Relaxed structures from a DFT study of Be on Al's site in AlSb (F-43m)

They can include metastable forms and reference structures, such as a clean host or a free molecule. Learned potentials proposed many of the starting structures, and made any amorphous part.

A periodic cell (Al26BeSb27, charge -1), relaxed in r2SCAN+rVV10 with forces of up to 0.16 eV/Å left:
54
Lattice="9.2372 0 -9.2372 0 9.2372 -9.2372 9.2372 9.2372 0" pbc="T T T"
Al 12.271 12.273 -18.446
Al 15.426 15.428 -18.433
Sb 10.646 10.664 -17.065
Sb 17.023 17.041 -17.022
Sb 13.848 13.847 -16.948
Al 12.27 9.282 -15.442
Al 9.264 12.274 -15.44
Al 15.386 12.319 -15.386
Al 12.321 15.383 -15.391
Al 18.437 15.43 -15.425
Al 15.424 18.452 -15.424
Sb 10.777 7.704 -13.872
Sb 7.694 10.785 -13.863
Sb 13.855 10.759 -13.857
Sb 10.764 13.847 -13.864
Sb 13.856 16.942 -13.856
Sb 16.947 13.85 -13.849
Al 12.314 6.173 -12.312
Al 9.237 9.238 -12.324
Al 15.44 9.281 -12.271
Al 6.166 12.326 -12.309
Al 12.326 12.32 -12.326
Al 18.448 12.275 -12.273
Al 9.281 15.428 -12.283
Al 15.391 15.385 -12.32
Al 12.29 18.452 -12.285
Sb 10.781 4.614 -10.781
Sb 7.695 7.698 -10.777
Sb 13.874 7.703 -10.775
Sb 4.614 10.786 -10.778
Sb 10.78 10.781 -10.778
Sb 13.862 13.85 -10.764
Sb 7.703 13.879 -10.771
Sb 17.061 10.67 -10.65
Sb 10.693 17.041 -10.685
Al 15.437 12.274 -9.265
Al 12.289 15.429 -9.271
Al 9.236 6.147 -9.236
Al 6.149 9.237 -9.235
Al 12.325 9.237 -9.236
Al 9.239 12.325 -9.235
Be 9.234 18.427 -9.24
Sb 7.691 4.613 -7.694
Sb 4.604 7.702 -7.694
Sb 10.778 7.696 -7.696
Sb 7.696 10.78 -7.694
Sb 13.861 10.786 -7.694
Sb 10.776 13.878 -7.698
Al 3.074 3.086 -6.159
Al 6.163 6.172 -6.156
Al 9.237 9.235 -6.147
Sb 4.619 4.63 -4.617
Sb 7.701 7.702 -4.596
Sb 10.779 10.782 -4.609

A periodic cell (Al63BeSb64, charge -1), relaxed in r2SCAN+rVV10:
128
Lattice="-12.3163 0 12.3163 0 12.3163 12.3163 -12.3163 12.3163 0" pbc="T T T"
Al -6.151 3.079 3.076
Al -9.244 6.173 3.074
Sb -4.62 4.63 4.619
Sb -7.699 7.711 4.616
Sb -10.784 10.782 4.599
Sb -13.86 13.858 4.602
Al -3.074 3.08 6.149
Al -9.248 9.251 6.148
Al -12.322 12.316 6.141
Al -9.241 3.078 6.167
Al -6.158 6.172 6.159
Sb -7.696 4.63 7.696
Sb -10.776 7.699 7.691
Sb -4.615 7.708 7.703
Sb -13.859 10.775 7.69
Sb -7.694 10.779 7.693
Sb -16.936 13.861 7.692
Sb -10.781 13.853 7.69
Sb -13.858 16.941 7.698
Al -6.165 3.079 9.239
Al -9.245 6.155 9.243
Al -12.322 9.233 9.233
Al -6.15 9.251 9.246
Al -15.4 12.314 9.232
Al -9.235 12.319 9.234
Al -12.313 15.398 9.234
Al -15.388 18.487 9.245
Sb -10.777 4.603 10.775
Sb -13.856 7.689 10.776
Sb -7.693 7.699 10.775
Sb -16.942 10.777 10.774
Sb -10.775 10.773 10.771
Sb -4.6 10.78 10.782
Sb -20.028 13.858 10.771
Sb -13.857 13.857 10.772
Sb -7.692 13.852 10.781
Sb -16.934 16.94 10.775
Sb -10.776 16.941 10.778
Sb -13.852 20.031 10.779
Al -12.317 6.139 12.315
Al -15.399 9.233 12.311
Al -9.235 9.233 12.318
Al -18.491 12.316 12.311
Al -12.315 12.314 12.315
Al -6.142 12.315 12.321
Al -21.598 15.349 12.341
Al -15.396 15.396 12.317
Al -9.234 15.397 12.315
Al -18.475 18.472 12.322
Al -12.315 18.488 12.317
Al -15.354 21.593 12.348
Be -12.314 24.612 12.318
Sb -23.202 13.755 13.745
Sb -20.027 16.919 13.845
Sb -16.923 20.022 13.85
Sb -13.762 23.194 13.757
Sb -13.857 4.604 13.855
Sb -16.941 7.7 13.856
Sb -10.778 7.69 13.853
Sb -20.033 10.782 13.851
Sb -13.855 10.77 13.855
Sb -7.691 10.775 13.857
Sb -16.939 13.851 13.851
Sb -10.772 13.856 13.859
Sb -4.605 13.858 13.86
Sb -13.853 16.94 13.855
Sb -7.699 16.942 13.859
Sb -10.779 20.032 13.854
Al -21.603 12.348 15.346
Al -24.607 15.349 15.349
Al -15.389 6.156 15.387
Al -12.311 9.233 15.399
Al -18.482 9.253 15.387
Al -15.394 12.316 15.396
Al -9.231 12.312 15.4
Al -18.482 15.39 15.393
Al -12.316 15.396 15.398
Al -21.555 18.461 15.393
Al -15.398 18.474 15.399
Al -18.47 21.545 15.398
Al -12.351 21.594 15.352
Al -15.357 24.603 15.356
Sb -13.856 7.698 16.94
Sb -16.932 10.778 16.94
Sb -10.774 10.775 16.942
Sb -20.028 13.845 16.919
Sb -13.849 13.851 16.94
Sb -7.694 13.86 16.94
Sb -23.103 16.919 16.921
Sb -16.933 16.922 16.933
Sb -10.774 16.941 16.935
Sb -20.015 20.003 16.933
Sb -13.851 20.023 16.923
Sb -16.926 23.095 16.923
Al -15.384 9.248 18.486
Al -18.473 12.325 18.473
Al -12.311 12.314 18.491
Al -21.555 15.391 18.464
Al -15.393 15.389 18.482
Al -24.625 18.473 18.474
Al -18.474 18.462 18.472
Al -12.324 18.472 18.475
Al -21.549 21.545 18.479
Al -15.4 21.545 18.468
Al -18.474 24.625 18.475
Sb -13.849 10.78 20.034
Sb -16.919 13.844 20.029
Sb -10.772 13.857 20.029
Sb -20.014 16.923 20.013
Sb -13.846 16.917 20.027
Sb -23.097 20.023 20.026
Sb -16.934 20.003 20.014
Sb -20.024 23.095 20.025
Al -21.548 18.475 21.55
Al -18.478 21.545 21.55
Al -15.346 12.347 21.602
Al -12.344 15.346 21.599
Al -18.466 15.39 21.554
Al -15.395 18.459 21.553
Al -24.598 21.593 21.597
Al -21.592 24.602 21.593
Sb -16.922 16.918 23.103
Sb -20.025 20.023 23.099
Sb -13.746 13.75 23.205
Sb -23.189 23.194 23.191
Al -15.351 15.347 24.606
Al -18.473 18.472 24.626
Al -21.595 21.593 24.6

A periodic cell (Al26BeSb27, net moment 1 μB), relaxed in HSE06:
54
Lattice="9.2372 0 -9.2372 0 9.2372 -9.2372 9.2372 9.2372 0" pbc="T T T"
Al 12.279 12.289 -18.444
Al 15.428 15.436 -18.435
Sb 10.665 10.663 -17.047
Sb 17.029 17.03 -17.017
Sb 13.853 13.848 -16.939
Al 6.191 9.23 -15.42
Al 12.281 9.28 -15.43
Al 9.268 12.289 -15.433
Al 15.391 12.328 -15.382
Al 12.323 15.397 -15.388
Al 18.447 15.436 -15.417
Sb 10.779 7.7 -13.861
Sb 7.7 10.781 -13.858
Sb 13.859 10.76 -13.851
Sb 10.772 13.848 -13.858
Sb 13.858 16.941 -13.852
Sb 16.947 13.85 -13.845
Al 9.216 3.054 -12.27
Al 6.157 6.16 -12.315
Al 12.32 6.182 -12.307
Al 3.054 9.229 -12.279
Al 9.241 9.248 -12.318
Al 15.439 9.283 -12.271
Al 12.329 12.328 -12.32
Al 9.278 15.436 -12.281
Sb 10.783 4.615 -10.774
Sb 7.699 7.697 -10.774
Sb 13.873 7.702 -10.768
Sb 4.618 10.781 -10.773
Sb 10.782 10.781 -10.774
Sb 13.864 13.849 -10.763
Sb 7.705 13.872 -10.768
Sb 17.052 10.672 -10.655
Sb 10.695 17.029 -10.678
Al 6.201 3.055 -9.255
Al 12.294 15.436 -9.26
Al 9.24 6.162 -9.232
Al 6.157 9.248 -9.232
Al 12.325 9.248 -9.232
Al 9.242 12.332 -9.231
Be 9.237 18.457 -9.237
Sb 7.699 4.615 -7.689
Sb 4.615 7.7 -7.692
Sb 10.781 7.698 -7.691
Sb 7.7 10.781 -7.69
Sb 13.864 10.781 -7.69
Sb 10.78 13.87 -7.692
Al 3.081 3.099 -6.152
Al 6.167 6.182 -6.151
Al 9.241 9.248 -6.146
Sb 4.624 4.628 -4.611
Sb 7.706 7.701 -4.598
Sb 10.783 10.781 -4.605
Al 6.168 3.099 -3.069

A periodic cell (Al26BeSb27, net moment 1 μB), relaxed in DD-RSH-CAM:
54
Lattice="9.2372 0 -9.2372 0 9.2372 -9.2372 9.2372 9.2372 0" pbc="T T T"
Al 12.276 12.284 -18.438
Al 15.43 15.438 -18.429
Sb 10.652 10.654 -17.061
Sb 17.029 17.038 -17.017
Sb 13.853 13.848 -16.941
Al 6.189 9.229 -15.419
Al 12.276 9.289 -15.435
Al 9.275 12.284 -15.437
Al 15.391 12.327 -15.381
Al 12.322 15.397 -15.389
Al 18.443 15.438 -15.418
Sb 10.782 7.701 -13.866
Sb 7.698 10.786 -13.861
Sb 13.86 10.756 -13.851
Sb 10.77 13.848 -13.858
Sb 13.859 16.939 -13.852
Sb 16.948 13.849 -13.845
Al 6.157 6.159 -12.315
Al 12.32 6.184 -12.305
Al 3.056 9.228 -12.282
Al 9.239 9.247 -12.322
Al 15.445 9.291 -12.265
Al 12.329 12.326 -12.321
Al 18.448 12.289 -12.267
Al 9.285 15.438 -12.279
Sb 10.786 4.609 -10.774
Sb 7.699 7.698 -10.774
Sb 13.879 7.703 -10.768
Sb 4.615 10.784 -10.774
Sb 10.78 10.779 -10.775
Sb 13.864 13.849 -10.762
Sb 7.707 13.878 -10.767
Sb 10.696 17.037 -10.676
Sb 17.064 10.665 -10.642
Al 15.441 12.289 -9.259
Al 12.293 15.437 -9.264
Al 9.239 6.158 -9.233
Al 6.153 9.247 -9.231
Al 12.327 9.248 -9.234
Al 9.242 12.333 -9.231
Be 9.235 18.443 -9.238
Sb 7.699 4.61 -7.686
Sb 4.609 7.7 -7.69
Sb 10.78 7.698 -7.694
Sb 7.7 10.78 -7.691
Sb 13.866 10.784 -7.69
Sb 10.779 13.875 -7.692
Al 3.079 3.098 -6.153
Al 6.17 6.184 -6.151
Al 9.241 9.248 -6.144
Sb 4.624 4.63 -4.612
Sb 7.706 7.703 -4.591
Sb 10.781 10.783 -4.602
Al 6.169 3.102 -3.067

A periodic cell (Al26BeSb27, charge -1), relaxed in HSE06:
54
Lattice="9.2372 0 -9.2372 0 9.2372 -9.2372 9.2372 9.2372 0" pbc="T T T"
Al 12.274 12.275 -18.451
Al 15.425 15.426 -18.439
Sb 10.661 10.67 -17.053
Sb 17.021 17.031 -17.02
Sb 13.849 13.849 -16.947
Al 12.274 9.272 -15.437
Al 9.262 12.275 -15.439
Al 15.386 12.321 -15.385
Al 12.323 15.383 -15.388
Al 18.441 15.427 -15.424
Al 15.426 18.453 -15.425
Sb 10.773 7.703 -13.867
Sb 7.693 10.786 -13.863
Sb 13.856 10.759 -13.856
Sb 10.764 13.848 -13.863
Sb 13.856 16.944 -13.856
Sb 16.946 13.849 -13.849
Al 12.315 6.173 -12.313
Al 9.234 9.24 -12.323
Al 15.437 9.272 -12.275
Al 6.164 12.325 -12.311
Al 12.326 12.32 -12.326
Al 18.451 12.276 -12.274
Al 9.275 15.427 -12.284
Al 15.39 15.385 -12.322
Al 12.288 18.452 -12.284
Sb 10.782 4.615 -10.782
Sb 7.692 7.698 -10.778
Sb 13.868 7.704 -10.772
Sb 4.612 10.786 -10.78
Sb 10.78 10.783 -10.779
Sb 13.863 13.849 -10.766
Sb 7.703 13.873 -10.773
Sb 17.046 10.677 -10.662
Sb 10.696 17.032 -10.686
Al 15.435 12.277 -9.258
Al 12.289 15.425 -9.267
Al 9.236 6.149 -9.238
Al 6.151 9.242 -9.236
Al 12.323 9.239 -9.233
Al 9.238 12.324 -9.235
Be 9.233 18.435 -9.241
Sb 7.693 4.616 -7.692
Sb 4.607 7.704 -7.699
Sb 10.779 7.694 -7.693
Sb 7.697 10.783 -7.691
Sb 13.862 10.785 -7.692
Sb 10.775 13.873 -7.697
Al 3.077 3.088 -6.158
Al 6.161 6.172 -6.159
Al 9.242 9.238 -6.148
Sb 4.62 4.632 -4.616
Sb 7.703 7.702 -4.605
Sb 10.782 10.784 -4.608

A periodic cell (Al26BeSb27, atomic moments summing to 0.6 μB), relaxed in HSE06:
54
Lattice="9.2372 0 -9.2372 0 9.2372 -9.2372 9.2372 9.2372 0" pbc="T T T"
Al 12.277 12.289 -18.446
Al 15.427 15.435 -18.437
Sb 10.666 10.664 -17.046
Sb 17.027 17.028 -17.018
Sb 13.852 13.846 -16.941
Al 6.192 9.231 -15.42
Al 12.281 9.279 -15.43
Al 9.266 12.289 -15.434
Al 15.39 12.328 -15.382
Al 12.327 15.396 -15.385
Al 18.448 15.435 -15.418
Sb 10.777 7.701 -13.863
Sb 7.7 10.783 -13.857
Sb 13.859 10.76 -13.852
Sb 10.77 13.846 -13.859
Sb 16.947 13.849 -13.845
Sb 13.861 16.942 -13.849
Al 9.217 3.055 -12.27
Al 6.16 6.162 -12.313
Al 12.318 6.183 -12.309
Al 3.054 9.231 -12.278
Al 9.241 9.25 -12.317
Al 15.438 9.281 -12.272
Al 12.329 12.328 -12.322
Al 9.276 15.435 -12.283
Sb 10.784 4.614 -10.775
Sb 7.703 7.698 -10.769
Sb 13.871 7.701 -10.768
Sb 4.618 10.783 -10.772
Sb 10.785 10.783 -10.773
Sb 13.865 13.849 -10.764
Sb 7.705 13.871 -10.768
Sb 17.049 10.673 -10.658
Sb 10.694 17.027 -10.68
Al 6.201 3.055 -9.254
Al 12.294 15.435 -9.26
Al 9.244 6.162 -9.23
Al 6.157 9.249 -9.23
Al 12.325 9.247 -9.231
Al 9.241 12.331 -9.232
Be 9.236 18.458 -9.238
Sb 7.7 4.614 -7.689
Sb 4.614 7.7 -7.692
Sb 10.785 7.697 -7.686
Sb 7.7 10.782 -7.687
Sb 13.865 10.781 -7.689
Sb 10.779 13.869 -7.693
Al 3.081 3.099 -6.152
Al 6.166 6.181 -6.152
Al 9.242 9.248 -6.146
Sb 4.624 4.629 -4.611
Sb 7.705 7.7 -4.601
Sb 10.783 10.78 -4.605
Al 6.167 3.1 -3.07

A periodic cell (Al26BeSb27, charge -1), relaxed in DD-RSH-CAM:
54
Lattice="9.2372 0 -9.2372 0 9.2372 -9.2372 9.2372 9.2372 0" pbc="T T T"
Al 12.278 12.279 -18.455
Al 15.425 15.427 -18.445
Sb 10.674 10.681 -17.041
Sb 17.016 17.025 -17.015
Sb 13.85 13.851 -16.942
Al 12.278 9.265 -15.433
Al 9.258 12.278 -15.435
Al 15.389 12.319 -15.388
Al 12.319 15.386 -15.391
Al 18.446 15.428 -15.423
Al 15.426 18.453 -15.424
Sb 10.772 7.702 -13.86
Sb 7.694 10.782 -13.859
Sb 13.856 10.766 -13.856
Sb 10.768 13.851 -13.86
Sb 16.942 13.851 -13.851
Sb 13.856 16.937 -13.855
Al 12.315 6.17 -12.313
Al 9.235 9.241 -12.321
Al 15.433 9.265 -12.278
Al 6.162 12.322 -12.31
Al 12.322 12.319 -12.323
Al 18.455 12.28 -12.277
Al 9.269 15.428 -12.285
Al 15.393 15.387 -12.319
Al 12.287 18.453 -12.285
Sb 10.778 4.62 -10.778
Sb 7.698 7.699 -10.778
Sb 13.861 7.703 -10.771
Sb 4.615 10.78 -10.779
Sb 10.776 10.78 -10.776
Sb 7.702 13.868 -10.773
Sb 13.861 13.851 -10.77
Sb 17.034 10.688 -10.673
Sb 10.7 17.024 -10.691
Al 15.432 12.282 -9.253
Al 12.29 15.426 -9.262
Al 9.237 6.153 -9.237
Al 6.155 9.24 -9.238
Al 12.321 9.24 -9.234
Al 9.238 12.323 -9.235
Be 9.234 18.444 -9.24
Sb 7.697 4.62 -7.694
Sb 4.615 7.704 -7.701
Sb 10.777 7.698 -7.696
Sb 7.699 10.779 -7.695
Sb 13.86 10.78 -7.693
Sb 10.775 13.868 -7.697
Al 3.078 3.086 -6.16
Al 6.161 6.169 -6.158
Al 9.241 9.24 -6.15
Sb 4.619 4.627 -4.616
Sb 7.703 7.702 -4.612
Sb 10.782 10.783 -4.613

A periodic cell (Al26BeSb27, atomic moments summing to 0.7 μB), relaxed in DD-RSH-CAM:
54
Lattice="9.2372 0 -9.2372 0 9.2372 -9.2372 9.2372 9.2372 0" pbc="T T T"
Al 12.282 12.294 -18.451
Al 15.427 15.435 -18.443
Sb 10.68 10.675 -17.032
Sb 17.024 17.019 -17.012
Sb 13.854 13.849 -16.936
Al 9.217 6.198 -15.417
Al 6.192 9.234 -15.421
Al 12.286 9.27 -15.425
Al 9.26 12.294 -15.429
Al 15.392 12.328 -15.383
Al 12.323 15.399 -15.388
Sb 10.776 7.699 -13.853
Sb 7.701 10.777 -13.854
Sb 13.859 10.765 -13.851
Sb 10.775 13.85 -13.856
Sb 13.858 16.939 -13.852
Sb 16.944 13.851 -13.845
Al 9.223 3.058 -12.273
Al 6.157 6.162 -12.315
Al 12.32 6.181 -12.308
Al 3.053 9.233 -12.279
Al 9.241 9.249 -12.313
Al 15.435 9.274 -12.275
Al 12.327 12.328 -12.319
Al 9.269 15.435 -12.282
Sb 10.78 4.62 -10.771
Sb 7.698 7.696 -10.776
Sb 13.865 7.701 -10.766
Sb 4.622 10.777 -10.772
Sb 10.782 10.781 -10.773
Sb 7.705 13.864 -10.767
Sb 13.864 13.85 -10.765
Sb 17.039 10.681 -10.669
Sb 10.7 17.019 -10.684
Al 3.057 6.198 -9.253
Al 6.199 3.058 -9.248
Al 9.24 6.168 -9.232
Al 6.161 9.248 -9.232
Al 12.322 9.249 -9.232
Al 9.242 12.33 -9.231
Be 9.238 18.467 -9.235
Sb 7.701 4.62 -7.692
Sb 4.622 7.7 -7.696
Sb 10.782 7.698 -7.69
Sb 7.7 10.78 -7.69
Sb 13.861 10.778 -7.69
Sb 10.779 13.862 -7.693
Al 3.082 3.099 -6.152
Al 6.166 6.18 -6.151
Al 9.242 9.249 -6.149
Sb 4.624 4.626 -4.611
Sb 7.708 7.701 -4.606
Sb 10.783 10.778 -4.609
Al 6.167 3.098 -3.07
